Orthorhombic Ba2AgAuIn from first principles

Ba2AgAuIn was derived from Ba2Ag2In (Immm) by making a 1 + 1 superlattice of Ag and Au (001) planes (on the ordered crystal's own axes).

The geometry is from r2SCAN (VASP, 520 eV cutoff) under symmetry constraints. Values from PBEsol (VASP) and the machine-learned potential PET-MAD-S 1.6 follow a separate relaxation.

Computing times, on virtual CPUs of a shared AMD EPYC server
Method | k-points | One run
r2SCAN (VASP) | 6×5×3 | not given
r2SCAN (GPAW) | 6×5×3 | 4.8 min on 8 CPUs
PBEsol (VASP) | 6×5×3 | not given
MS-PBEl (VASP) | 6×5×3 | not given
PET-MAD-S 1.6 | n/a | under 1 s on 1 CPU
One run is the wall time to compute the 10-atom cell from scratch, at fixed geometry with those k-points, plus any analysis of its bands, orbitals and charges, which differs between methods.

The density of states is a broadened average over interpolated bands, and can be 20% or more from the value at the Fermi level itself. The k-mesh alone can make changes of about 3% in the density of states, so its trend here is hardly resolved.

The crystal is orthorhombic (Pmmm). Its primitive cell in POSCAR format:
Ba2AgAuIn
1.0
4.8193 0 0
0 6.5325 0
0 0 9.9206
Au Ag In Ba
2 2 2 4
Direct
0 0.2731 0
0 0.7269 0
0.5 0.7709 0.5
0.5 0.2291 0.5
0.5 0 0
0 0.5 0.5
0 0 0.2923
0.5 0.5 0.8037
0.5 0.5 0.1963
0 0 0.7077

At 0 K, PET-MAD-S 1.6 finds no imaginary vibration in a supercell of 40 atoms.

Property | r2SCAN | PBEsol | PET-MAD-S 1.6
Formation energy (eV/atom) | −0.557 | −0.487 | −0.569
Volume per atom (Å³) | 31.23 | 29.63 | 31.32
Bulk modulus (GPa) | n/a | n/a | 34
Density of states within 0.4 eV of E_F (states/eV per atom) | 0.58 | 0.61 | n/a

It has no band gap in r2SCAN.